Computed properties of Sr2RhNiSi2 (P-4m2)

Sr2RhNiSi2 was modelled from Sr2RhCoSi2 (P-4m2) by replacing Co by Ni.

Structure relaxed by r2SCAN in the program VASP. Also run on that structure: the hybrid HSE06 (VASP). Relaxed separately: PBEsol (Quantum ESPRESSO) and the machine-learned potential SevenNet-l3i5.

Computing times, on virtual CPUs of a shared Intel Xeon server
Method | k-points | One run
r2SCAN (VASP) | 9×9×4 | not given
PBEsol (Quantum ESPRESSO) | 9×9×4 | 1.9 min on 4 CPUs
SCAN (VASP) | 9×9×4 | not given
HSE06 (VASP) | 8×8×4 | not given
SevenNet-l3i5 | n/a | under 1 s on 1 CPU
PBEsol+DMFT (w2dynamics) | 10×10×4 | not given
One run is the wall time to compute the 6-atom cell from scratch, at fixed geometry with those k-points, plus any analysis of its bands, orbitals and charges, which differs between methods. HSE06 (VASP) takes its exact exchange from every second k-point along each axis. DMFT's k-points and times are for primitive cells, which can have fewer atoms, and one run covers its bands and all the iterations of its loop.

The properties listed below are for a state with no moment on Ni. HSE06 tends to make a metal's bands too wide and its moments too large, so a GGA is often nearer to measurement. The density of states is a broadened average over interpolated bands, and can be 20% or more from the value at the Fermi level itself.

The crystal is tetragonal (P-4m2). Its primitive cell in extended XYZ format, in Å:
6
Lattice="-3.9796 0 0 0 -3.9796 0 0 0 9.0791" pbc="T T T"
Si 0 -1.99 7.85
Si -1.99 0 1.229
Ni 0 0 0
Sr 0 -1.99 2.763
Sr -1.99 0 6.317
Rh -1.99 -1.99 0

At 0 K, SevenNet-l3i5 finds no imaginary vibration in a supercell of 24 atoms.

Property | r2SCAN | HSE06 | PBEsol | SevenNet-l3i5
Formation energy (eV/atom) | −0.653 | n/a | −0.637 | −0.659
Volume per atom (Å³) | 23.97 | n/a | 22.63 | 24.66
Bulk modulus (GPa) | n/a | n/a | n/a | 25
Density of states at E_F (states/eV per atom) | 0.63 | 0.40 | 0.62 | n/a

It has no band gap in r2SCAN, and the states at the Fermi level are mainly Ni d and Rh d. It has none in HSE06 either. Dynamical mean-field theory (PBEsol+DMFT in w2dynamics; U = 8.5 eV and J = 0.93 eV on Ni d; U = 4.5 eV and J = 0.67 eV on Rh d) describes the paramagnet at 600 K. Such results depend on U and J. The paramagnet is a Fermi liquid. It has a mass enhancement of 1.1 and no large unscreened d moment.